Relaxed structures: InGaS3

In InGaS3, one S atom in 18 (site 1 of 2) was replaced by Cl, As or Se. All runs used one cell of 30 atoms, in which the atoms and the lattice relaxed.

Cl substituting for S (site 1 of 2) in InGaS3 (R32), 1 in 18, relaxed in PBEsol (GPAW) (doubtful):
{"group": "C2", "cell": {"a": 11.044, "b": 6.416, "c": 17.243, "beta": 90.88}, "sites": [["Cl", "2b", 0, 0.334, 0.5], ["Ga", "4c", 0.0031, 0.9981, 0.1022], ["Ga", "4c", 0.1718, 0.4957, 0.2259], ["Ga", "4c", 0.1851, 0.5195, 0.4281], ["In", "4c", 0.0147, 0.9919, 0.3918], ["In", "4c", 0.1613, 0.5006, 0.7326], ["In", "4c", 0.1646, 0.497, 0.9386], ["S", "2a", 0, 0.7139, 0], ["S", "4c", 0.0045, 0.3386, 0.8345], ["S", "4c", 0.0339, 0.6389, 0.3309], ["S", "4c", 0.1425, 0.1396, 0.0001], ["S", "4c", 0.1554, 0.8436, 0.501], ["S", "4c", 0.1619, 0.8141, 0.8341], ["S", "4c", 0.1747, 0.1433, 0.6686], ["S", "4c", 0.1772, 0.2165, 0.3342], ["S", "4c", 0.1799, 0.8388, 0.1659]]}

As substituting for S (site 1 of 2) in InGaS3 (R32), 1 in 18, spin-polarized, relaxed in PBEsol (GPAW):
{"group": "C2", "cell": {"a": 11.095, "b": 6.407, "c": 17.099, "beta": 90.35}, "sites": [["As", "2b", 0, 0.6736, 0.5], ["Ga", "4c", 0.001, 0.0029, 0.1037], ["Ga", "4c", 0.1638, 0.5025, 0.771], ["Ga", "4c", 0.174, 0.4893, 0.5609], ["In", "4c", 0.0012, 0.0052, 0.6083], ["In", "4c", 0.1673, 0.503, 0.0609], ["In", "4c", 0.1695, 0.4989, 0.2687], ["S", "2a", 0, 0.2861, 0], ["S", "4c", 0.0109, 0.6603, 0.1662], ["S", "4c", 0.0214, 0.3616, 0.6681], ["S", "4c", 0.1414, 0.8612, 0.9998], ["S", "4c", 0.1549, 0.149, 0.5002], ["S", "4c", 0.1677, 0.7827, 0.6678], ["S", "4c", 0.1691, 0.1848, 0.165], ["S", "4c", 0.1743, 0.1614, 0.8343], ["S", "4c", 0.1925, 0.8572, 0.3329]]}

Se substituting for S (site 1 of 2) in InGaS3 (R32), 1 in 18, relaxed in PBEsol (GPAW):
{"group": "C2", "cell": {"a": 11.07, "b": 6.38, "c": 17.115, "beta": 90.4}, "sites": [["Ga", "4c", 0.0011, 0.9993, 0.1034], ["Ga", "4c", 0.1686, 0.4987, 0.2282], ["Ga", "4c", 0.175, 0.5075, 0.4349], ["In", "4c", 0.0043, 0.9975, 0.3932], ["In", "4c", 0.1648, 0.5009, 0.7299], ["In", "4c", 0.1661, 0.4993, 0.9386], ["S", "2a", 0, 0.7157, 0], ["S", "4c", 0.0078, 0.3416, 0.834], ["S", "4c", 0.0278, 0.6413, 0.3316], ["S", "4c", 0.1416, 0.1409, 0], ["S", "4c", 0.1562, 0.8424, 0.5005], ["S", "4c", 0.1652, 0.8148, 0.8344], ["S", "4c", 0.1701, 0.2165, 0.332], ["S", "4c", 0.1773, 0.8412, 0.1657], ["S", "4c", 0.1882, 0.1405, 0.6688], ["Se", "2b", 0, 0.3196, 0.5]]}
